Computed properties of CuNi2Co3 (P4/mmm)

This crystal was modelled from PtNi2Al3 (P4/mmm) by replacing Al by Co, then replacing Pt by Cu.

Method
r2SCAN: meta-GGA DFT (our DFT code), gave the structure
HSE06: hybrid DFT (our DFT code), relaxed for itself
PBEsol: plane-wave DFT (our DFT code), relaxed for itself
PBEsol+SOC: plane-wave DFT (VASP), at the r2SCAN geometry

Computing times, on virtual CPUs of a shared AMD EPYC server
Method | k-points | One run
r2SCAN (our DFT code) | 14×14×4 | 1.8 min on 1 CPU
PBEsol (our DFT code) | 14×14×4 | 73 s on 1 CPU
PBEsol+SOC (VASP) | 14×14×4 | not given
OFR2 (VASP) | 14×14×4 | not given
r2SCAN+rVV10 (our DFT code) | 14×14×4 | 61 s on 1 CPU
HSE06 (our DFT code) | 11×11×3 | 48 s on 8 CPUs
PBEsol+DMFT (w2dynamics) | 20×20×4 | not given
One run is the wall time to compute the 6-atom cell from scratch, at fixed geometry with those k-points, plus any analysis of its bands, orbitals and charges, which differs between methods. DMFT's k-points and times are for primitive cells, which can have fewer atoms, and one run covers its bands and all the iterations of its loop.

r2SCAN tends to overstate a metal's moments. HSE06 tends to make a metal's bands too wide and its moments too large, so a GGA is often nearer to measurement. The density of states is a broadened average over interpolated bands, and can be 20% or more from the value at the Fermi level itself. The spins were started parallel, and another order may lie lower.

Properties
Property | r2SCAN | HSE06 | PBEsol | PBEsol+SOC
Formation energy (eV/atom) | 0.028 | −0.076 | 0.064 | n/a
Spin moment per atom (μB) | 1.16 | 1.25 | 1.04 | 1.04
Volume per atom (Å³) | 10.83 | 11.53 | 10.57 | n/a
Bulk modulus (GPa) | n/a | n/a | 222 | n/a
Density of states at E_F (states/eV per atom) | 0.57 | 0.43 | 1.09 | 1.15
Shear modulus (GPa) | n/a | n/a | 105 | n/a
Debye temperature from elasticity (K) | n/a | n/a | 507 | n/a
Highest phonon at Γ (cm⁻¹) | 279 | 282 | 282 | n/a

It has no band gap in r2SCAN, and the states at the Fermi level are mainly Co d and Ni d. It has none in HSE06 either. Dynamical mean-field theory (PBEsol+DMFT in w2dynamics; U = 7.3 eV and J = 0.88 eV on Co d; U = 8.5 eV and J = 0.93 eV on Ni d) describes the paramagnet at 600 K. Such results depend on U and J. The paramagnet is a metal whose quasiparticles are damped, so its mass enhancement is rough. It has a mass enhancement of 2.8 and unscreened d moments of up to 1.2 μB.

Stability
At 0 K, r2SCAN finds no imaginary vibration at the zone centre. In r2SCAN it is unstable against its elements.

Structure
The crystal is tetragonal, P4/mmm (No. 123), with a = 2.432 Å, c = 10.982 Å. Its sites are Co 1d (1/2, 1/2, 1/2), 2h (1/2, 1/2, 0.1727); Ni 2g (0, 0, 0.3362); Cu 1a (0, 0, 0).